Relaxed structures: LiNbO3

In LiNbO3, a fraction x of the Li atoms was replaced by K. Every composition used one cell of 10 atoms with 2 of these sites, and the atoms and the lattice relaxed.

LiNbO3 (R3c), relaxed in MS2 (VASP):
{"group": "R3c", "cell": {"a": 5.12, "c": 13.888}, "sites": [["Li", "6a", 0, 0, 0.4988], ["Nb", "6a", 0, 0, 0.2814], ["O", "18b", 0.0108, 0.3765, 0.053]]}

KLiNb2O6 (R3), unstable to distortion according to a learned potential, relaxed in r2SCAN (our DFT code):
{"group": "R3", "cell": {"a": 5.565, "c": 14.038}, "sites": [["K", "3a", 0, 0, 0.964], ["Li", "3a", 0, 0, 0.5186], ["Nb", "3a", 0, 0, 0.2165], ["Nb", "3a", 0, 0, 0.7209], ["O", "9b", 0.0001, 0.5513, 0.4528], ["O", "9b", 0.1491, 0.3426, 0.281]]}

KLiNb2O6 (R3), unstable to distortion according to a learned potential, relaxed in MS2 (VASP):
{"group": "R3", "cell": {"a": 5.586, "c": 14.086}, "sites": [["K", "3a", 0, 0, 0.0365], ["Li", "3a", 0, 0, 0.4765], ["Nb", "3a", 0, 0, 0.2786], ["Nb", "3a", 0, 0, 0.7833], ["O", "9b", 0.0005, 0.5317, 0.5479], ["O", "9b", 0.0096, 0.4913, 0.0534]]}

KLiNb2O6 (R3), unstable to distortion according to a learned potential, relaxed in TM (VASP):
{"group": "R3", "cell": {"a": 5.53, "c": 14.046}, "sites": [["K", "3a", 0, 0, 0.0357], ["Li", "3a", 0, 0, 0.4867], ["Nb", "3a", 0, 0, 0.278], ["Nb", "3a", 0, 0, 0.7828], ["O", "9b", 0.0096, 0.4756, 0.0516], ["O", "9b", 0.0908, 0.7565, 0.8803]]}

KLiNb2O6 (R3), unstable to distortion according to a learned potential, relaxed in HISS (our DFT code):
{"group": "R3", "cell": {"a": 5.556, "c": 13.95}, "sites": [["K", "3a", 0, 0, 0.0366], ["Li", "3a", 0, 0, 0.4782], ["Nb", "3a", 0, 0, 0.2796], ["Nb", "3a", 0, 0, 0.7838], ["O", "9b", 0.0003, 0.511, 0.5474], ["O", "9b", 0.0088, 0.4996, 0.0527]]}

KNbO3 (R3m), relaxed in MS2 (VASP):
{"group": "R3m", "cell": {"a": 5.686, "c": 7.0}, "sites": [["K", "3a", 0, 0, 0.0678], ["Nb", "3a", 0, 0, 0.5541], ["O", "9b", 0.0028, 0.5014, 0.0856]]}

KNbO3 (R3m), relaxed in HISS (our DFT code):
{"group": "R3m", "cell": {"a": 5.636, "c": 6.932}, "sites": [["K", "3a", 0, 0, 0.0681], ["Nb", "3a", 0, 0, 0.556], ["O", "9b", 0.003, 0.5015, 0.0848]]}
